Relaxed structures: In4Ga3P3As4

In In4Ga3P3As4, one In atom in 12 (next to 3 As and 1 P) was replaced by Ti, Zn or Sn. All runs used one cell of 42 atoms, in which the atoms and the lattice relaxed.

In4Ga3P3As4 (Cm), relaxed in r2SCAN:
{"group": "Cm", "cell": {"a": 7.14, "b": 4.121, "c": 23.766, "beta": 95.74}, "sites": [["As", "2a", 0.0735, 0.5, 0.7204], ["As", "2a", 0.1435, 0, 0.4305], ["As", "2a", 0.2854, 0, 0.8564], ["As", "2a", 0.3554, 0.5, 0.5666], ["Ga", "2a", 0.1788, 0.5, 0.0363], ["Ga", "2a", 0.2512, 0, 0.7532], ["Ga", "2a", 0.3212, 0.5, 0.4633], ["In", "2a", 0.0362, 0.5, 0.6088], ["In", "2a", 0.1062, 0, 0.3187], ["In", "2a", 0.3911, 0, 0.1733], ["In", "2a", 0.4662, 0.5, 0.8987], ["P", "2a", 0.0023, 0, 0.0068], ["P", "2a", 0.212, 0.5, 0.136], ["P", "2a", 0.427, 0, 0.2811]]}

In4Ga3P3As4 (Cm), relaxed in PBEsol:
{"group": "Cm", "cell": {"a": 7.119, "b": 4.108, "c": 23.719, "beta": 95.74}, "sites": [["As", "2a", 0.0734, 0.5, 0.7204], ["As", "2a", 0.1433, 0, 0.43], ["As", "2a", 0.2855, 0, 0.8566], ["As", "2a", 0.3553, 0.5, 0.5662], ["Ga", "2a", 0.1788, 0.5, 0.0363], ["Ga", "2a", 0.2511, 0, 0.7532], ["Ga", "2a", 0.3209, 0.5, 0.4625], ["In", "2a", 0.0364, 0.5, 0.6091], ["In", "2a", 0.1061, 0, 0.3183], ["In", "2a", 0.3911, 0, 0.1733], ["In", "2a", 0.4666, 0.5, 0.8996], ["P", "2a", 0.0024, 0, 0.0073], ["P", "2a", 0.212, 0.5, 0.1362], ["P", "2a", 0.427, 0, 0.2809]]}

In4Ga3P3As4 (Cm), relaxed in r2SCAN+D3(BJ)-ATM:
{"group": "Cm", "cell": {"a": 7.112, "b": 4.105, "c": 23.683, "beta": 95.74}, "sites": [["As", "2a", 0.0736, 0.5, 0.7204], ["As", "2a", 0.1436, 0, 0.4305], ["As", "2a", 0.2853, 0, 0.8564], ["As", "2a", 0.3553, 0.5, 0.5665], ["Ga", "2a", 0.1788, 0.5, 0.0362], ["Ga", "2a", 0.2512, 0, 0.7531], ["Ga", "2a", 0.3213, 0.5, 0.4632], ["In", "2a", 0.0361, 0.5, 0.6089], ["In", "2a", 0.1062, 0, 0.3188], ["In", "2a", 0.3911, 0, 0.1733], ["In", "2a", 0.4662, 0.5, 0.8988], ["P", "2a", 0.0023, 0, 0.0068], ["P", "2a", 0.212, 0.5, 0.136], ["P", "2a", 0.427, 0, 0.2811]]}

In4Ga3P3As4 (Cm), relaxed in HSE06:
{"group": "Cm", "cell": {"a": 7.145, "b": 4.125, "c": 23.787, "beta": 95.75}, "sites": [["As", "2a", 0.1445, 0, 0.4333], ["As", "2a", 0.2144, 0.5, 0.1432], ["As", "2a", 0.3566, 0.5, 0.5699], ["As", "2a", 0.4265, 0, 0.2798], ["Ga", "2a", 0.1789, 0, 0.5369], ["Ga", "2a", 0.2489, 0.5, 0.2468], ["Ga", "2a", 0.3212, 0, 0.9636], ["In", "2a", 0.0338, 0, 0.1012], ["In", "2a", 0.1088, 0.5, 0.8266], ["In", "2a", 0.3939, 0.5, 0.6816], ["In", "2a", 0.4638, 0, 0.3913], ["P", "2a", 0.073, 0.5, 0.7189], ["P", "2a", 0.2878, 0, 0.8636], ["P", "2a", 0.4978, 0.5, 0.9933]]}

In4Ga3P3As4 (Cm), relaxed in LC-ωPBE:
{"group": "Cm", "cell": {"a": 7.011, "b": 4.049, "c": 23.371, "beta": 95.75}, "sites": [["As", "2a", 0.1446, 0, 0.4331], ["As", "2a", 0.2145, 0.5, 0.1436], ["As", "2a", 0.3564, 0.5, 0.5695], ["As", "2a", 0.4265, 0, 0.2799], ["Ga", "2a", 0.1788, 0, 0.5366], ["Ga", "2a", 0.2489, 0.5, 0.2471], ["Ga", "2a", 0.3212, 0, 0.9639], ["In", "2a", 0.0339, 0, 0.1017], ["In", "2a", 0.1088, 0.5, 0.8265], ["In", "2a", 0.3938, 0.5, 0.681], ["In", "2a", 0.4639, 0, 0.3912], ["P", "2a", 0.073, 0.5, 0.7186], ["P", "2a", 0.2878, 0, 0.8637], ["P", "2a", 0.4979, 0.5, 0.9936]]}

Ti substituting for In (next to 3 As and 1 P) in In4Ga3P3As4 (Cm), 1 in 12, spin-polarized, relaxed in r2SCAN (doubtful: the k-mesh, or the interpolation on it, may be too coarse):
42
Lattice="-6.1682 3.5639 -0.0015 -0.0023 7.1238 0.0015 -2.0641 -1.1917 -23.641" pbc="T T T"
Ti -2.062 5.935 -21.331
In -4.12 2.375 -21.232
In -6.174 5.932 -21.232
As -6.296 3.49 -20.268
As -2.059 3.698 -20.275
As -3.997 7.056 -20.275
Ga -6.176 3.559 -17.808
Ga -2.059 3.57 -17.81
Ga -4.109 7.119 -17.81
As -2.059 1.195 -17.044
As -4.12 4.746 -17.043
As -6.165 8.307 -17.044
In -2.061 1.19 -14.4
In -4.12 4.746 -14.399
In -6.17 8.308 -14.4
As -4.116 2.374 -13.395
As -6.173 5.936 -13.395
As -2.061 5.935 -13.405
Ga -2.062 5.935 -10.954
Ga -4.116 2.373 -10.948
Ga -6.173 5.936 -10.948
As -6.173 3.561 -10.177
As -2.061 3.561 -10.176
As -4.117 7.122 -10.176
In -6.173 3.561 -7.532
In -2.061 3.561 -7.531
In -4.117 7.122 -7.531
P -2.06 1.186 -6.637
P -4.118 4.748 -6.636
P -6.173 8.311 -6.637
In -2.06 1.185 -4.086
In -4.119 4.747 -4.086
In -6.174 8.311 -4.086
P -4.116 2.373 -3.2
P -6.174 5.937 -3.2
P -2.063 5.934 -3.201
Ga -4.109 2.369 -0.841
Ga -6.173 5.944 -0.841
Ga -2.067 5.932 -0.843
P -6.173 3.561 -0.141
P -2.061 3.561 -0.148
P -4.117 7.122 -0.148

Ti substituting for In (next to 3 As and 1 P) in In4Ga3P3As4 (Cm), 1 in 12, spin-polarized, relaxed in PBEsol (doubtful: the k-mesh, or the interpolation on it, may be too coarse):
42
Lattice="-6.1441 3.5473 -0.0003 0 7.0946 0.0003 -2.0496 -1.1833 -23.5576" pbc="T T T"
Ti -2.049 5.911 -21.288
In -4.097 2.366 -21.159
In -6.144 5.911 -21.159
As -6.285 3.466 -20.207
As -2.047 3.708 -20.208
As -3.956 7.015 -20.208
Ga -6.151 3.543 -17.749
Ga -2.049 3.554 -17.749
Ga -4.09 7.091 -17.749
As -2.049 1.19 -16.985
As -4.103 4.726 -16.986
As -6.138 8.273 -16.985
In -2.049 1.187 -14.353
In -4.101 4.727 -14.353
In -6.14 8.274 -14.353
As -2.049 5.912 -13.358
As -4.097 2.365 -13.345
As -6.145 5.912 -13.345
Ga -4.097 2.364 -10.901
Ga -6.145 5.912 -10.901
Ga -2.049 5.912 -10.911
As -6.147 3.546 -10.134
As -2.049 3.548 -10.133
As -4.096 7.093 -10.133
In -6.145 3.547 -7.499
In -2.048 3.548 -7.497
In -4.095 7.094 -7.497
P -2.048 1.183 -6.609
P -4.098 4.729 -6.609
P -6.144 8.277 -6.609
In -2.047 1.181 -4.07
In -4.099 4.728 -4.07
In -6.145 8.278 -4.07
P -4.095 2.363 -3.189
P -6.145 5.914 -3.189
P -2.051 5.91 -3.19
Ga -4.088 2.359 -0.834
Ga -6.145 5.922 -0.834
Ga -2.057 5.907 -0.835
P -6.145 3.547 -0.154
P -2.049 3.547 -0.149
P -4.097 7.094 -0.149

Ti substituting for In (next to 3 As and 1 P) in In4Ga3P3As4 (Cm), 1 in 12, spin-polarized, relaxed in r2SCAN+D3(BJ)-ATM (doubtful: the k-mesh, or the interpolation on it, may be too coarse):
42
Lattice="-6.1436 3.5497 -0.0015 -0.0023 7.0953 0.0015 -2.0559 -1.187 -23.5555" pbc="T T T"
Ti -2.054 5.911 -21.261
In -4.104 2.366 -21.155
In -6.149 5.908 -21.155
As -6.273 3.475 -20.193
As -2.05 3.685 -20.2
As -3.979 7.027 -20.2
Ga -6.151 3.546 -17.742
Ga -2.051 3.555 -17.745
Ga -4.092 7.091 -17.745
As -2.05 1.19 -16.983
As -4.103 4.728 -16.982
As -6.141 8.275 -16.983
In -2.052 1.186 -14.351
In -6.145 8.275 -14.351
In -4.104 4.727 -14.35
As -2.052 5.912 -13.355
As -4.1 2.365 -13.346
As -6.148 5.912 -13.346
Ga -4.1 2.364 -10.907
Ga -6.149 5.912 -10.907
Ga -2.053 5.911 -10.914
As -6.149 3.547 -10.141
As -2.053 3.547 -10.14
As -4.1 7.094 -10.14
In -6.149 3.547 -7.507
In -2.053 3.547 -7.505
In -4.101 7.094 -7.505
P -2.052 1.182 -6.612
P -4.101 4.729 -6.612
P -6.148 8.277 -6.612
In -2.052 1.18 -4.072
In -4.104 4.727 -4.071
In -6.15 8.278 -4.072
P -4.1 2.363 -3.187
P -6.149 5.913 -3.187
P -2.056 5.91 -3.188
Ga -4.092 2.36 -0.835
Ga -6.149 5.921 -0.835
Ga -2.06 5.908 -0.837
P -6.148 3.547 -0.147
P -2.053 3.547 -0.147
P -4.101 7.094 -0.147

Ti substituting for In (next to 3 As and 1 P) in In4Ga3P3As4 (Cm), 1 in 12, spin-polarized, relaxed in HSE06 (doubtful: the result may have an error that comes from the set-up or the analysis):
42
Lattice="-6.1628 3.5794 -0.0112 -0.0184 7.1269 0.0112 -2.1123 -1.2195 -23.7076" pbc="T T T"
In -4.141 2.402 -21.295
In -6.171 5.919 -21.295
Ti -2.093 5.929 -21.339
As -6.264 3.521 -20.293
As -2.041 3.626 -20.324
As -4.061 7.126 -20.324
Ga -6.183 3.567 -17.856
Ga -2.084 3.551 -17.87
Ga -4.148 7.126 -17.87
As -2.081 1.182 -17.068
As -4.134 4.751 -17.073
As -6.198 8.313 -17.068
In -2.09 1.179 -14.433
In -4.145 4.744 -14.437
In -6.205 8.307 -14.433
As -4.14 2.371 -13.434
As -6.198 5.935 -13.434
As -2.094 5.928 -13.428
Ga -4.142 2.368 -10.985
Ga -6.201 5.936 -10.985
Ga -2.099 5.926 -10.979
As -6.195 3.561 -10.202
As -2.091 3.552 -10.191
As -4.151 7.119 -10.191
In -6.2 3.558 -7.56
In -2.095 3.55 -7.547
In -4.154 7.117 -7.547
P -2.086 1.176 -6.661
P -4.15 4.741 -6.665
P -6.205 8.311 -6.661
In -2.089 1.174 -4.111
In -4.158 4.737 -4.115
In -6.209 8.31 -4.111
P -4.14 2.366 -3.228
P -6.202 5.938 -3.228
P -2.106 5.921 -3.246
Ga -4.145 2.37 -0.859
Ga -6.201 5.932 -0.859
Ga -2.086 5.933 -0.884
P -2.09 3.563 -0.148
P -4.14 7.115 -0.148
P -0.066 7.099 -0.125

Ti substituting for In (next to 3 As and 1 P) in In4Ga3P3As4 (Cm), 1 in 12, spin-polarized, relaxed in LC-ωPBE:
42
Lattice="-6.0585 3.5143 -0.0091 -0.0142 7.004 0.0091 -2.0673 -1.1935 -23.2996" pbc="T T T"
Ti -2.031 5.84 -20.992
In -4.061 2.349 -20.916
In -6.069 5.827 -20.916
As -2.015 3.566 -19.958
As -3.992 6.99 -19.958
As -6.134 3.471 -19.925
Ga -6.077 3.504 -17.523
Ga -2.045 3.497 -17.544
Ga -4.067 6.999 -17.544
As -2.042 1.165 -16.772
As -4.059 4.669 -16.771
As -6.084 8.168 -16.772
In -2.047 1.161 -14.183
In -4.067 4.664 -14.183
In -6.091 8.165 -14.183
As -4.063 2.331 -13.202
As -6.086 5.834 -13.202
As -2.05 5.829 -13.199
Ga -4.065 2.328 -10.797
Ga -6.089 5.834 -10.797
Ga -2.055 5.826 -10.792
As -6.084 3.499 -10.037
As -2.049 3.492 -10.026
As -4.073 6.997 -10.026
In -6.09 3.496 -7.444
In -2.053 3.49 -7.432
In -4.077 6.995 -7.432
P -2.046 1.157 -6.555
P -4.074 4.66 -6.558
P -6.094 8.168 -6.555
In -4.082 4.655 -4.051
In -2.048 1.154 -4.047
In -6.098 8.167 -4.047
P -4.065 2.324 -3.175
P -6.092 5.836 -3.175
P -2.065 5.82 -3.186
Ga -2.063 5.821 -0.861
Ga -4.063 2.321 -0.844
Ga -6.094 5.839 -0.844
P -0.059 6.978 -0.163
P -2.052 3.498 -0.138
P -4.069 6.992 -0.138

Zn substituting for In (next to 3 As and 1 P) in In4Ga3P3As4 (Cm), 1 in 12, relaxed in r2SCAN:
42
Lattice="-6.1429 3.5488 0.0044 -0.0019 7.0943 -0.0044 -2.0217 -1.1672 -23.6178" pbc="T T T"
Zn -2.031 5.923 -21.31
In -4.075 2.375 -21.191
In -6.125 5.927 -21.191
As -6.242 3.492 -20.292
As -2.022 3.713 -20.298
As -3.94 7.035 -20.298
Ga -6.143 3.549 -17.87
Ga -2.038 3.565 -17.878
Ga -4.077 7.096 -17.878
As -2.035 1.199 -17.063
As -4.09 4.734 -17.064
As -6.124 8.281 -17.063
In -2.037 1.194 -14.443
In -4.089 4.734 -14.444
In -6.129 8.282 -14.443
As -4.082 2.374 -13.381
As -6.13 5.921 -13.381
As -2.035 5.92 -13.398
Ga -2.042 5.917 -10.951
Ga -4.089 2.37 -10.938
Ga -6.137 5.917 -10.938
As -6.136 3.553 -10.151
As -2.04 3.554 -10.157
As -4.087 7.1 -10.157
In -6.136 3.553 -7.497
In -2.04 3.553 -7.505
In -4.088 7.1 -7.505
P -2.039 1.189 -6.609
P -4.086 4.736 -6.609
P -6.134 8.282 -6.609
In -2.042 1.187 -4.047
In -4.088 4.735 -4.047
In -6.137 8.281 -4.047
P -4.089 2.372 -3.164
P -6.135 5.916 -3.164
P -2.038 5.919 -3.168
Ga -4.113 2.384 -0.793
Ga -6.136 5.889 -0.793
Ga -2.018 5.931 -0.796
P -2.039 3.553 -0.129
P -4.088 7.101 -0.129
P -6.133 3.555 -0.036

Zn substituting for In (next to 3 As and 1 P) in In4Ga3P3As4 (Cm), 1 in 12, relaxed in PBEsol:
42
Lattice="-6.1213 3.5336 0.0037 0.0004 7.068 -0.0037 -2.0191 -1.1657 -23.5319" pbc="T T T"
Zn -2.023 5.9 -21.247
In -4.063 2.364 -21.117
In -6.105 5.901 -21.117
As -6.234 3.469 -20.231
As -2.019 3.705 -20.235
As -3.922 7.001 -20.235
Ga -6.121 3.534 -17.811
Ga -2.031 3.549 -17.817
Ga -4.062 7.068 -17.817
As -2.03 1.193 -17.008
As -4.077 4.714 -17.009
As -6.103 8.247 -17.008
In -2.03 1.19 -14.399
In -4.075 4.715 -14.399
In -6.105 8.249 -14.399
As -4.07 2.363 -13.329
As -6.11 5.896 -13.329
As -2.028 5.897 -13.347
Ga -4.074 2.36 -10.889
Ga -6.114 5.894 -10.889
Ga -2.032 5.894 -10.903
As -6.115 3.537 -10.106
As -2.032 3.54 -10.111
As -4.071 7.072 -10.111
In -6.115 3.537 -7.463
In -2.033 3.539 -7.47
In -4.073 7.071 -7.47
P -2.034 1.184 -6.579
P -4.073 4.716 -6.579
P -6.113 8.249 -6.579
In -2.036 1.181 -4.03
In -4.075 4.715 -4.03
In -6.116 8.248 -4.03
P -4.077 2.36 -3.152
P -6.115 5.891 -3.152
P -2.032 5.894 -3.155
Ga -4.099 2.372 -0.785
Ga -6.116 5.866 -0.785
Ga -2.012 5.906 -0.788
P -2.034 3.537 -0.132
P -4.075 7.071 -0.132
P -6.115 3.538 -0.042

Zn substituting for In (next to 3 As and 1 P) in In4Ga3P3As4 (Cm), 1 in 12, relaxed in r2SCAN+D3(BJ)-ATM:
42
Lattice="-6.1183 3.5365 0.0046 -0.0036 7.0669 -0.0046 -2.0119 -1.1616 -23.5366" pbc="T T T"
Zn -2.023 5.901 -21.24
In -4.057 2.367 -21.12
In -6.101 5.906 -21.12
As -6.217 3.48 -20.223
As -2.013 3.702 -20.228
As -3.922 7.009 -20.228
Ga -6.118 3.537 -17.808
Ga -2.03 3.551 -17.817
Ga -4.061 7.07 -17.817
As -2.026 1.196 -17.006
As -4.074 4.717 -17.006
As -6.1 8.251 -17.006
In -2.029 1.19 -14.396
In -4.074 4.717 -14.396
In -6.106 8.251 -14.396
As -2.026 5.899 -13.35
As -4.064 2.367 -13.333
As -6.104 5.901 -13.333
Ga -4.073 2.361 -10.898
Ga -6.114 5.895 -10.898
Ga -2.036 5.894 -10.912
As -6.111 3.54 -10.115
As -2.033 3.54 -10.122
As -4.072 7.073 -10.122
In -6.111 3.541 -7.473
In -2.033 3.54 -7.481
In -4.073 7.073 -7.481
P -2.03 1.186 -6.585
P -4.07 4.719 -6.585
P -6.11 8.252 -6.585
In -2.033 1.184 -4.034
In -4.072 4.718 -4.034
In -6.114 8.251 -4.034
P -4.072 2.364 -3.151
P -6.11 5.895 -3.151
P -2.03 5.897 -3.155
Ga -4.095 2.376 -0.788
Ga -6.112 5.869 -0.788
Ga -2.01 5.908 -0.791
P -2.03 3.54 -0.13
P -4.071 7.075 -0.13
P -6.107 3.543 -0.037

Zn substituting for In (next to 3 As and 1 P) in In4Ga3P3As4 (Cm), 1 in 12, relaxed in HSE06:
42
Lattice="-6.1497 3.5512 -0.0002 -0.0006 7.1014 0.0002 -2.0508 -1.1841 -23.6657" pbc="T T T"
Zn -2.052 5.917 -21.377
In -4.101 2.367 -21.253
In -6.151 5.918 -21.253
As -6.272 3.481 -20.32
As -2.05 3.691 -20.32
As -3.979 7.031 -20.32
Ga -6.159 3.546 -17.884
Ga -2.052 3.559 -17.885
Ga -4.094 7.096 -17.885
As -2.051 1.19 -17.071
As -4.107 4.73 -17.071
As -6.145 8.281 -17.071
In -2.051 1.188 -14.442
In -4.105 4.732 -14.442
In -6.147 8.283 -14.442
As -4.1 2.367 -13.41
As -6.15 5.918 -13.41
As -2.051 5.918 -13.42
Ga -4.101 2.367 -10.956
Ga -6.151 5.917 -10.956
Ga -2.052 5.917 -10.964
As -6.152 3.55 -10.17
As -2.051 3.551 -10.17
As -4.101 7.1 -10.17
In -6.151 3.551 -7.52
In -2.051 3.551 -7.521
In -4.1 7.101 -7.521
P -2.051 1.184 -6.631
P -4.1 4.734 -6.631
P -6.15 8.285 -6.631
In -2.049 1.184 -4.074
In -4.1 4.735 -4.074
In -6.149 8.286 -4.074
P -4.1 2.368 -3.195
P -6.149 5.918 -3.195
P -2.049 5.919 -3.195
Ga -4.122 2.381 -0.82
Ga -6.149 5.892 -0.82
Ga -2.027 5.932 -0.82
P -6.149 3.551 -0.072
P -2.05 3.551 -0.138
P -4.1 7.102 -0.138

Sn substituting for In (next to 3 As and 1 P) in In4Ga3P3As4 (Cm), 1 in 12, relaxed in r2SCAN:
42
Lattice="-6.2116 3.5932 0.003 -0.0061 7.176 -0.003 -2.0513 -1.1843 -23.6284" pbc="T T T"
In -4.127 2.401 -21.284
In -6.202 5.994 -21.284
Sn -2.064 5.988 -21.247
As -6.193 3.604 -20.229
As -2.058 3.591 -20.225
As -4.136 7.191 -20.225
Ga -6.216 3.591 -17.735
Ga -2.064 3.608 -17.733
Ga -4.125 7.178 -17.733
As -2.058 1.206 -17.027
As -4.135 4.792 -17.028
As -6.202 8.384 -17.027
In -2.067 1.197 -14.368
In -4.139 4.79 -14.368
In -6.214 8.381 -14.368
As -4.135 2.398 -13.386
As -6.208 5.989 -13.386
As -2.07 5.984 -13.384
Ga -4.135 2.399 -10.929
Ga -6.207 5.989 -10.929
Ga -2.069 5.985 -10.927
As -6.201 3.599 -10.175
As -2.064 3.591 -10.178
As -4.139 7.186 -10.178
In -6.206 3.597 -7.531
In -2.067 3.592 -7.535
In -4.141 7.183 -7.535
P -2.064 1.202 -6.648
P -4.134 4.793 -6.646
P -6.209 8.381 -6.648
In -2.069 1.202 -4.101
In -4.133 4.793 -4.1
In -6.211 8.377 -4.101
P -4.138 2.402 -3.221
P -6.206 5.984 -3.221
P -2.062 5.989 -3.219
Ga -4.119 2.387 -0.867
Ga -6.21 6.008 -0.867
Ga -2.084 5.976 -0.864
P -6.201 3.599 -0.184
P -2.065 3.591 -0.192
P -4.14 7.185 -0.192

Sn substituting for In (next to 3 As and 1 P) in In4Ga3P3As4 (Cm), 1 in 12, relaxed in PBEsol:
42
Lattice="-6.1905 3.5839 0.0039 -0.0085 7.1531 -0.0039 -2.0385 -1.1769 -23.5426" pbc="T T T"
In -4.109 2.397 -21.22
In -6.178 5.98 -21.22
Sn -2.054 5.972 -21.175
As -6.161 3.601 -20.158
As -2.047 3.578 -20.155
As -4.123 7.175 -20.155
Ga -6.191 3.583 -17.671
Ga -2.053 3.601 -17.669
Ga -4.107 7.158 -17.669
As -2.045 1.208 -16.967
As -4.118 4.78 -16.967
As -6.175 8.362 -16.967
In -2.058 1.195 -14.318
In -4.124 4.777 -14.318
In -6.193 8.357 -14.318
As -4.118 2.394 -13.334
As -6.185 5.974 -13.334
As -2.062 5.967 -13.335
Ga -4.119 2.394 -10.881
Ga -6.185 5.972 -10.881
Ga -2.062 5.968 -10.881
As -6.178 3.591 -10.131
As -2.055 3.582 -10.136
As -4.124 7.166 -10.136
In -6.185 3.587 -7.495
In -2.061 3.581 -7.502
In -4.128 7.162 -7.502
P -2.056 1.199 -6.621
P -4.119 4.78 -6.62
P -6.188 8.357 -6.621
In -2.062 1.199 -4.085
In -4.119 4.78 -4.084
In -6.192 8.351 -4.085
P -4.124 2.397 -3.212
P -6.185 5.967 -3.212
P -2.055 5.972 -3.21
Ga -4.107 2.382 -0.862
Ga -6.19 5.99 -0.862
Ga -2.077 5.959 -0.859
P -6.179 3.591 -0.188
P -2.058 3.581 -0.202
P -4.127 7.164 -0.202

Sn substituting for In (next to 3 As and 1 P) in In4Ga3P3As4 (Cm), 1 in 12, relaxed in r2SCAN+D3(BJ)-ATM:
42
Lattice="-6.1875 3.5789 0.003 -0.0057 7.148 -0.003 -2.0432 -1.1797 -23.5394" pbc="T T T"
In -4.111 2.392 -21.205
In -6.178 5.971 -21.205
Sn -2.056 5.964 -21.168
As -6.169 3.59 -20.151
As -2.05 3.577 -20.147
As -4.12 7.163 -20.147
Ga -6.192 3.577 -17.667
Ga -2.056 3.594 -17.665
Ga -4.108 7.15 -17.665
As -2.05 1.201 -16.964
As -4.119 4.773 -16.965
As -6.178 8.351 -16.964
In -2.059 1.192 -14.316
In -4.122 4.771 -14.316
In -6.19 8.348 -14.316
As -4.119 2.389 -13.335
As -6.184 5.966 -13.335
As -2.062 5.961 -13.332
Ga -4.119 2.39 -10.887
Ga -6.183 5.965 -10.887
Ga -2.061 5.962 -10.884
As -6.177 3.585 -10.138
As -2.056 3.577 -10.141
As -4.123 7.158 -10.141
In -6.181 3.582 -7.504
In -2.059 3.578 -7.509
In -4.124 7.155 -7.509
P -2.056 1.197 -6.623
P -4.118 4.774 -6.621
P -6.185 8.348 -6.623
In -2.06 1.197 -4.086
In -4.117 4.775 -4.084
In -6.187 8.344 -4.086
P -4.122 2.393 -3.208
P -6.182 5.961 -3.208
P -2.053 5.966 -3.205
Ga -4.103 2.378 -0.862
Ga -6.185 5.984 -0.862
Ga -2.075 5.953 -0.858
P -6.177 3.585 -0.186
P -2.057 3.577 -0.192
P -4.124 7.157 -0.192

Sn substituting for In (next to 3 As and 1 P) in In4Ga3P3As4 (Cm), 1 in 12, relaxed in HSE06:
42
Lattice="-6.212 3.5843 -0.001 0.0019 7.1719 0.001 -2.077 -1.1992 -23.6788" pbc="T T T"
In -4.146 2.387 -21.337
In -6.216 5.972 -21.337
Sn -2.072 5.975 -21.287
As -6.21 3.585 -20.281
As -2.075 3.577 -20.282
As -4.15 7.17 -20.282
Ga -6.227 3.576 -17.781
Ga -2.073 3.597 -17.78
Ga -4.131 7.162 -17.78
As -2.075 1.199 -17.048
As -4.15 4.775 -17.047
As -6.209 8.36 -17.048
In -2.073 1.194 -14.389
In -4.142 4.779 -14.388
In -6.213 8.364 -14.389
As -4.145 2.388 -13.41
As -6.214 5.973 -13.41
As -2.072 5.975 -13.41
Ga -4.144 2.388 -10.944
Ga -6.214 5.973 -10.944
Ga -2.071 5.975 -10.943
As -6.215 3.583 -10.189
As -2.073 3.584 -10.19
As -4.143 7.169 -10.19
In -6.213 3.583 -7.545
In -2.072 3.584 -7.546
In -4.142 7.17 -7.546
P -2.074 1.194 -6.664
P -4.142 4.779 -6.665
P -6.213 8.363 -6.664
In -2.075 1.197 -4.118
In -4.138 4.782 -4.118
In -6.212 8.361 -4.118
P -4.148 2.392 -3.24
P -6.213 5.968 -3.24
P -2.066 5.978 -3.24
Ga -4.126 2.379 -0.878
Ga -6.213 5.994 -0.878
Ga -2.088 5.965 -0.878
P -6.215 3.582 -0.171
P -2.072 3.585 -0.191
P -4.142 7.169 -0.191
